Relaxed structures: Al2SiO5

In Al2SiO5, a fraction x of the Si atoms was replaced by Zr. Every composition used one cell of 16 atoms with 2 of these sites, and the atoms and the lattice relaxed.

Al4ZrSiO10 (Amm2), relaxed in r2SCAN+D3(BJ):
{"group": "Amm2", "cell": {"a": 9.765, "b": 3.541, "c": 9.336}, "sites": [["Al", "4c", 0.1746, 0, 0.8643], ["Al", "4c", 0.2873, 0, 0.1383], ["O", "2a", 0, 0, 0.7388], ["O", "2b", 0.5, 0, 0.2152], ["O", "4c", 0.1213, 0, 0.0534], ["O", "4c", 0.1507, 0, 0.3139], ["O", "4c", 0.3005, 0, 0.6947], ["O", "4c", 0.3499, 0, 0.9592], ["Si", "2a", 0, 0, 0.183], ["Zr", "2b", 0.5, 0, 0.8156]]}
